Computed properties of PtHgIn (P42/mmc)

The starting structure is that of PtIn2 (Fm-3m), with 1/2 of the In replaced by Hg in one ordered arrangement.

PBEsol: plane-wave DFT (VASP), gave the structure
PET-OMAD-S: machine-learned potential, relaxed for itself

Computing times, on virtual CPUs of a shared server
Method | k-points | One run
PBEsol (VASP) | 9×9×6 | 3.4 min on 1 CPU
r2SCAN (VASP) | 9×9×6 | 4 min on 8 CPUs
PET-OMAD-S | n/a | under 1 s on 1 CPU
One run is the wall time to compute the 6-atom cell from scratch, at fixed geometry with those k-points, plus any analysis of its bands, orbitals and charges, which differs between methods.

The density of states is a broadened average over interpolated bands, and can be 20% or more from the value at the Fermi level itself. A review of the runs doubts the density of states from PBEsol (VASP) and r2SCAN (VASP), as the k-mesh, or the interpolation on it, may be too coarse.

Property | Method and value
Formation energy (eV/atom) | PBEsol gives −0.225, PET-OMAD-S gives −0.224
Bulk modulus (GPa) | PET-OMAD-S gives 100
Density of states within 0.4 eV of E_F (states/eV per atom) | PBEsol gives 0.42

At 0 K, PET-OMAD-S finds no imaginary vibration in a supercell of 48 atoms.

data_PtHgIn
_symmetry_space_group_name_H-M 'P42/mmc'
_symmetry_Int_Tables_number 131
_cell_length_a 4.485
_cell_length_b 4.485
_cell_length_c 6.473
_cell_angle_alpha 90
_cell_angle_beta 90
_cell_angle_gamma 90
loop_
_atom_site_label
_atom_site_fract_x
_atom_site_fract_y
_atom_site_fract_z
In1 0 0 0.25
Pt1 0 0.5 0
Hg1 0.5 0.5 0.25